Relaxed structures: LiHTa2O6

Hydrostatic pressure was applied to LiHTa2O6. The atoms and the lattice relaxed at each pressure.

LiHTa2O6 (R3), at 5 GPa, relaxed in PBE:
{"group": "R3", "cell": {"a": 4.853, "c": 14.124}, "sites": [["H", "3a", 0, 0, 0.2638], ["Li", "3a", 0, 0, 0.7103], ["O", "9b", 0.006, 0.6465, 0.7611], ["O", "9b", 0.0106, 0.322, 0.2649], ["Ta", "3a", 0, 0, 0.0026], ["Ta", "3a", 0, 0, 0.5016]]}

LiHTa2O6 (R3), at 10 GPa, relaxed in PBE:
{"group": "R3", "cell": {"a": 4.811, "c": 14.006}, "sites": [["H", "3a", 0, 0, 0.7362], ["Li", "3a", 0, 0, 0.2919], ["O", "9b", 0.0223, 0.6817, 0.5718], ["O", "9b", 0.0251, 0.3463, 0.4017], ["Ta", "3a", 0, 0, 0.498], ["Ta", "3a", 0, 0, 0.997]]}

LiHTa2O6 (R3), at 20 GPa, relaxed in PBE:
{"group": "R3", "cell": {"a": 4.741, "c": 13.801}, "sites": [["H", "3a", 0, 0, 0.2638], ["Li", "3a", 0, 0, 0.7045], ["O", "9b", 0.0061, 0.6825, 0.0956], ["O", "9b", 0.0148, 0.3179, 0.2653], ["Ta", "3a", 0, 0, 0.0034], ["Ta", "3a", 0, 0, 0.5021]]}
